Relaxed structures: CdSnP2

In CdSnP2, one Cd atom in 8 was replaced by Au or Hg. All runs used one cell of 32 atoms, in which the atoms and the lattice relaxed.

CdSnP2 (I-42d), relaxed in r2SCAN50:
{"group": "I-42d", "cell": {"a": 5.884, "c": 11.471}, "sites": [["Cd", "4a", 0, 0, 0], ["P", "8d", 0.2388, 0.75, 0.625], ["Sn", "4b", 0, 0, 0.5]]}

Au substituting for Cd in CdSnP2 (I-42d), 1 in 8, relaxed in r2SCAN:
{"group": "I-4", "cell": {"a": 8.321, "c": 23.333}, "sites": [["Au", "2d", 0, 0.5, 0.75], ["Cd", "2a", 0, 0, 0], ["Cd", "2b", 0, 0, 0.5], ["Cd", "2c", 0, 0.5, 0.25], ["Cd", "8g", 0.249, 0.7497, 0.6258], ["P", "8g", 0.0011, 0.2577, 0.6903], ["P", "8g", 0.0026, 0.7458, 0.9377], ["P", "8g", 0.004, 0.7479, 0.4367], ["P", "8g", 0.0052, 0.2461, 0.1875], ["Sn", "4e", 0, 0, 0.2503], ["Sn", "4f", 0, 0.5, 0.0009], ["Sn", "8g", 0.2457, 0.2523, 0.6257]]}

Au substituting for Cd in CdSnP2 (I-42d), 1 in 8, relaxed in PBEsol:
{"group": "I-4", "cell": {"a": 8.26, "c": 23.248}, "sites": [["Au", "2d", 0, 0.5, 0.75], ["Cd", "2a", 0, 0, 0], ["Cd", "2b", 0, 0, 0.5], ["Cd", "2c", 0, 0.5, 0.25], ["Cd", "8g", 0.2491, 0.7499, 0.6258], ["P", "8g", 0.0008, 0.7477, 0.9376], ["P", "8g", 0.001, 0.7403, 0.6903], ["P", "8g", 0.0022, 0.7496, 0.4368], ["P", "8g", 0.0034, 0.2478, 0.1875], ["Sn", "4e", 0, 0, 0.2505], ["Sn", "4f", 0, 0.5, 0.0008], ["Sn", "8g", 0.2454, 0.2521, 0.6258]]}

Au substituting for Cd in CdSnP2 (I-42d), 1 in 8, relaxed in r2SCAN+D3(BJ):
{"group": "I-4", "cell": {"a": 8.278, "c": 23.21}, "sites": [["Au", "2d", 0, 0.5, 0.75], ["Cd", "2a", 0, 0, 0], ["Cd", "2b", 0, 0, 0.5], ["Cd", "2c", 0, 0.5, 0.25], ["Cd", "8g", 0.2491, 0.7498, 0.6258], ["P", "8g", 0.0007, 0.2578, 0.6903], ["P", "8g", 0.0024, 0.7461, 0.9377], ["P", "8g", 0.0038, 0.7481, 0.4367], ["P", "8g", 0.005, 0.2463, 0.1875], ["Sn", "4e", 0, 0, 0.2504], ["Sn", "4f", 0, 0.5, 0.0009], ["Sn", "8g", 0.2456, 0.2522, 0.6258]]}

Au substituting for Cd in CdSnP2 (I-42d), 1 in 8, relaxed in HSE06:
{"group": "I-4", "cell": {"a": 8.326, "c": 23.28}, "sites": [["Au", "2d", 0, 0.5, 0.75], ["Cd", "2a", 0, 0, 0], ["Cd", "2b", 0, 0, 0.5], ["Cd", "2c", 0, 0.5, 0.25], ["Cd", "8g", 0.2486, 0.7494, 0.6258], ["P", "8g", 0.002, 0.2563, 0.6904], ["P", "8g", 0.0036, 0.7451, 0.9377], ["P", "8g", 0.0047, 0.7473, 0.4366], ["P", "8g", 0.0054, 0.2455, 0.1874], ["Sn", "4e", 0, 0, 0.2502], ["Sn", "4f", 0, 0.5, 0.001], ["Sn", "8g", 0.2458, 0.2522, 0.6259]]}

Hg substituting for Cd in CdSnP2 (I-42d), 1 in 8, relaxed in r2SCAN:
{"group": "I-4", "cell": {"a": 8.393, "c": 23.177}, "sites": [["Cd", "2a", 0, 0, 0], ["Cd", "2b", 0, 0, 0.5], ["Cd", "2c", 0, 0.5, 0.25], ["Cd", "8g", 0.2493, 0.7501, 0.1249], ["Hg", "2d", 0, 0.5, 0.75], ["P", "8g", 0.0029, 0.2465, 0.6876], ["P", "8g", 0.0039, 0.746, 0.9375], ["P", "8g", 0.0041, 0.7463, 0.4374], ["P", "8g", 0.0043, 0.2462, 0.1875], ["Sn", "4e", 0, 0, 0.2499], ["Sn", "4f", 0, 0.5, 0.0001], ["Sn", "8g", 0.2495, 0.2504, 0.6251]]}

Hg substituting for Cd in CdSnP2 (I-42d), 1 in 8, relaxed in PBEsol:
{"group": "I-4", "cell": {"a": 8.332, "c": 23.096}, "sites": [["Cd", "2a", 0, 0, 0], ["Cd", "2b", 0, 0, 0.5], ["Cd", "2c", 0, 0.5, 0.25], ["Cd", "8g", 0.2492, 0.7501, 0.1249], ["Hg", "2d", 0, 0.5, 0.75], ["P", "8g", 0.001, 0.2484, 0.6875], ["P", "8g", 0.0021, 0.7479, 0.9375], ["P", "8g", 0.0023, 0.7481, 0.4374], ["P", "8g", 0.0025, 0.248, 0.1875], ["Sn", "4e", 0, 0, 0.2499], ["Sn", "4f", 0, 0.5, 0.0001], ["Sn", "8g", 0.2495, 0.2503, 0.6251]]}

Hg substituting for Cd in CdSnP2 (I-42d), 1 in 8, relaxed in r2SCAN+D3(BJ):
{"group": "I-4", "cell": {"a": 8.351, "c": 23.057}, "sites": [["Cd", "2a", 0, 0, 0], ["Cd", "2b", 0, 0, 0.5], ["Cd", "2c", 0, 0.5, 0.25], ["Cd", "8g", 0.2493, 0.7501, 0.1249], ["Hg", "2d", 0, 0.5, 0.75], ["P", "8g", 0.0026, 0.2468, 0.6875], ["P", "8g", 0.0036, 0.7463, 0.9375], ["P", "8g", 0.0039, 0.7465, 0.4374], ["P", "8g", 0.004, 0.2464, 0.1875], ["Sn", "4e", 0, 0, 0.2499], ["Sn", "4f", 0, 0.5, 0.0001], ["Sn", "8g", 0.2495, 0.2504, 0.6251]]}

Hg substituting for Cd in CdSnP2 (I-42d), 1 in 8, relaxed in HSE06:
{"group": "I-4", "cell": {"a": 8.386, "c": 23.183}, "sites": [["Cd", "2a", 0, 0, 0], ["Cd", "2b", 0, 0, 0.5], ["Cd", "2c", 0, 0.5, 0.25], ["Cd", "8g", 0.2495, 0.7501, 0.1249], ["Hg", "2d", 0, 0.5, 0.75], ["P", "8g", 0.0036, 0.2462, 0.6877], ["P", "8g", 0.0045, 0.7454, 0.9376], ["P", "8g", 0.0047, 0.7457, 0.4374], ["P", "8g", 0.0048, 0.2455, 0.1875], ["Sn", "4e", 0, 0, 0.2499], ["Sn", "4f", 0, 0.5, 0.0001], ["Sn", "8g", 0.2495, 0.2504, 0.6251]]}

Hg substituting for Cd in CdSnP2 (I-42d), 1 in 8, relaxed in r2SCAN50:
{"group": "I-4", "cell": {"a": 8.313, "c": 22.953}, "sites": [["Cd", "2a", 0, 0, 0], ["Cd", "2b", 0, 0, 0.5], ["Cd", "2c", 0, 0.5, 0.25], ["Cd", "8g", 0.2497, 0.7501, 0.125], ["Hg", "2d", 0, 0.5, 0.75], ["P", "8g", 0.0047, 0.2456, 0.6878], ["P", "8g", 0.0054, 0.7443, 0.9376], ["P", "8g", 0.0059, 0.7448, 0.4373], ["P", "8g", 0.0059, 0.2445, 0.1875], ["Sn", "4e", 0, 0, 0.2499], ["Sn", "4f", 0, 0.5, 0.0002], ["Sn", "8g", 0.2493, 0.2506, 0.6252]]}
